Crystal record: Sr6Ca6SnSi5 (P-6)

Sr6Ca6SnSi5 was derived from SrCaSn (P-62m) by replacing 83.3% of the Sn by Si in an ordered pattern.

How was it computed?
r2SCAN: meta-GGA DFT (VASP), gave the structure
HSE06: hybrid DFT (VASP), at the r2SCAN geometry

Computing times, on virtual CPUs of a shared AMD EPYC server
Method | k-points | One run
r2SCAN (VASP) | 3×3×2 | 5.1 min on 2 CPUs
HSE06 (VASP) | 2×2×1 | 5.1 min on 2 CPUs
CAM-B3LYP (VASP) | 2×2×1 | 5.5 min on 2 CPUs
One run is the wall time to compute the 18-atom cell from scratch, at fixed geometry with those k-points, plus any analysis of its bands, orbitals and charges, which differs between methods.

Where are the atoms?
The crystal is hexagonal (P-6). Its primitive cell in extended XYZ format, in Å:
18
Lattice="8.1493 0 0 -4.0746 7.0575 0 0 0 9.7675" pbc="T T T"
Ca 6.06 0.012 2.442
Ca 2.022 6.942 7.326
Ca 1.055 1.803 2.442
Ca 0.927 1.835 7.326
Ca 5.109 5.242 2.442
Ca -2.949 5.338 7.326
Sr -0.668 7.039 0.038
Sr -0.668 7.039 4.846
Sr 2.356 4.117 0.038
Sr 2.356 4.117 4.846
Sr -1.687 2.959 0.038
Sr -1.687 2.959 4.846
Si 0 0 0.017
Si 0 0 4.866
Si 0 4.705 2.442
Si 0 4.705 7.326
Si 4.075 2.352 2.442
Sn 4.075 2.352 7.326

What does the calculation predict?
Property | r2SCAN | HSE06
Band gap (eV) | 0.05 | 0.37
Formation energy (eV/atom) | −0.539 | n/a
Volume per atom (Å³) | 31.21 | n/a

The r2SCAN gap is so narrow that the bands may be crossed or inverted. CAM-B3LYP typically makes a semiconductor's gap 2.5 eV too wide. The hybrid CAM-B3LYP in the program VASP disagrees on the band gap, giving 3.34 eV. GAM in the program VASP disagrees on the formation energy, giving 0.034 eV/atom.

What is known of its stability?
At 0 K, the machine-learned potential PET-MAD-S 1.6 finds no imaginary vibration in a supercell of 72 atoms. Its r2SCAN energy of mixing from SrCaSn and SrCaSi in the P-62m structure is +6 meV/atom.